Tetragonal YPd4Ga8 from first principles

The starting structure is a calculated one from the Alexandria database (agm006073397).

Structure relaxed by r2SCAN in our DFT code. Relaxed separately: PBEsol (our DFT code), the machine-learned potential PET-OMat-S and the hybrid HSE06 (our DFT code).

Computing times, on virtual CPUs of a shared AMD EPYC server
Method | k-points | One run
r2SCAN (our DFT code) | 7×7×7 | 77 s on 1 CPU
r2SCAN (GPAW) | 7×7×7 | not given
PBEsol (our DFT code) | 7×7×7 | 55 s on 1 CPU
MVS (VASP) | 7×7×7 | not given
r2SCAN (our DFT code, second run) | 7×7×7 | 53 s on 1 CPU
MN12-SX (VASP) | 6×6×6 | not given
HSE06 (our DFT code) | 7×7×7 | 43 s on 16 CPUs
PET-OMat-S | n/a | under 1 s on 1 CPU
One run is the wall time to compute the 13-atom cell from scratch, at fixed geometry with those k-points, plus any analysis of its bands, orbitals and charges, which differs between methods. MN12-SX (VASP) takes its exact exchange from every second k-point along each axis.

HSE06 tends to make a metal's bands too wide and its moments too large, so a GGA is often nearer to measurement. The density of states is a broadened average over interpolated bands, and can be 20% or more from the value at the Fermi level itself.

data_YPd4Ga8
_symmetry_space_group_name_H-M 'I4/mmm'
_symmetry_Int_Tables_number 139
_cell_length_a 8.739
_cell_length_b 8.739
_cell_length_c 5.528
_cell_angle_alpha 90
_cell_angle_beta 90
_cell_angle_gamma 90
loop_
_atom_site_label
_atom_site_fract_x
_atom_site_fract_y
_atom_site_fract_z
Ga1 0 0.3492 0
Ga2 0 0.218 0.5
Y1 0 0 0
Pd1 0.25 0.25 0.25

At 0 K, PET-OMat-S finds a vibration that is very soft or unstable.

Property | r2SCAN | PBEsol | PET-OMat-S | HSE06
Formation energy (eV/atom) | −0.561 | −0.592 | −0.537 | −0.680
Bulk modulus (GPa) | n/a | 122 | 101 | 114
Density of states within 0.4 eV of E_F (states/eV per atom) | 0.30 | 0.32 | n/a | 0.26
Shear modulus (GPa) | n/a | 48 | 39 | 50